Relaxed structures: TiNbGe2Si2

Films of TiNbGe2Si2 with (100) faces were cut to different thicknesses. Each has the bulk's composition, and bare surfaces. Indices refer to the conventional cell of the ordered crystal (C2). The in-plane lattice was held at the bulk's, and all atoms relaxed.

TiNbGe2Si2 (C2), relaxed in r2SCAN (VASP):
{"group": "C2", "cell": {"a": 4.899, "b": 8.515, "c": 4.993, "beta": 119.27}, "sites": [["Ge", "2a", 0, 0.1586, 0], ["Ge", "2b", 0, 0.5857, 0.5], ["Nb", "2b", 0, 0.2524, 0.5], ["Si", "2a", 0, 0.8471, 0], ["Si", "2b", 0, 0.9091, 0.5], ["Ti", "2a", 0, 0.497, 0]]}

The (100) surface of TiNbGe2Si2 (C2), 4.3 Å film, relaxed in r2SCAN (VASP):
12
Lattice="4.9936 0 0 0 8.5143 0 0 0 15.1267" pbc="T T F"
Ge 3.697 0.469 6.347
Si 4.085 3.96 6.321
Si 2.174 2.443 6.408
Ge 1.082 5.858 6.361
Ti 1.182 8.474 6.788
Nb 3.547 6.467 7.091
Nb 0.023 2.21 8.036
Ti 2.389 4.216 8.339
Si 1.396 6.7 8.719
Ge 2.488 1.601 8.766
Ge 4.867 4.727 8.78
Si 4.479 8.217 8.805

The (100) surface of TiNbGe2Si2 (C2), 6.4 Å film, relaxed in r2SCAN (VASP):
18
Lattice="4.9936 0 0 0 8.5143 0 0 0 17.2534" pbc="T T F"
Ge 3.678 0.597 6.323
Ge 1.203 5.811 6.284
Si 1.506 2.67 6.598
Si 3.89 3.715 6.562
Nb 3.667 6.4 6.594
Ti 1.156 8.496 6.573
Ge 2.38 1.27 8.627
Nb 4.877 2.165 8.627
Ti 2.38 4.256 8.627
Ge 4.877 5.05 8.627
Si 2.38 7.129 8.627
Si 4.877 7.767 8.627
Si 3.255 2.67 10.655
Si 0.87 3.715 10.692
Nb 1.094 6.4 10.659
Ti 3.605 8.496 10.68
Ge 1.083 0.597 10.931
Ge 3.558 5.811 10.969

The (100) surface of TiNbGe2Si2 (C2), 8.5 Å film, relaxed in r2SCAN (VASP):
24
Lattice="4.9936 0 0 0 8.5143 0 0 0 19.3801" pbc="T T F"
Ge 1.193 5.897 6.296
Ge 3.67 0.573 6.362
Si 3.84 3.796 6.383
Si 1.86 2.505 6.574
Nb 3.651 6.444 6.65
Ti 1.143 8.513 6.662
Nb 4.876 2.188 8.395
Ge 4.933 5.003 8.474
Ti 2.375 4.231 8.556
Ge 2.393 1.282 8.743
Si 2.25 7.155 8.693
Si 4.766 7.755 8.672
Ge 3.558 5.54 10.637
Si 3.701 2.898 10.687
Si 1.185 3.497 10.708
Ti 3.575 8.488 10.824
Ge 1.018 0.746 10.906
Nb 1.075 6.445 10.985
Nb 2.3 2.187 12.73
Ti 4.808 4.256 12.718
Si 4.091 6.762 12.806
Ge 2.281 4.83 13.018
Si 2.111 8.053 12.997
Ge 4.758 1.64 13.084
